Relaxed structures: MnRh2Ge

In MnRh2Ge, every Ge atom was replaced by Ti, Sn or Lu. Each began in the structure of MnRh2Ge, and the atoms and the lattice relaxed within its symmetry.

MnRh2Ti (Fm-3m), spin-polarized, relaxed in PBEsol:
{"group": "Fm-3m", "cell": {"a": 6.062}, "sites": [["Mn", "4b", 0, 0, 0.5], ["Rh", "8c", 0.25, 0.25, 0.25], ["Ti", "4a", 0, 0, 0]]}

MnRh2Lu (Fm-3m), spin-polarized, relaxed in PBEsol:
{"group": "Fm-3m", "cell": {"a": 6.312}, "sites": [["Lu", "4a", 0, 0, 0], ["Mn", "4b", 0, 0, 0.5], ["Rh", "8c", 0.25, 0.25, 0.25]]}

MnRh2Sn (Fm-3m), held on the lattice of MnRh2Ge, spin-polarized, relaxed in PBEsol:
{"group": "Fm-3m", "cell": {"a": 5.994}, "sites": [["Mn", "4b", 0, 0, 0.5], ["Rh", "8c", 0.25, 0.25, 0.25], ["Sn", "4a", 0, 0, 0]]}
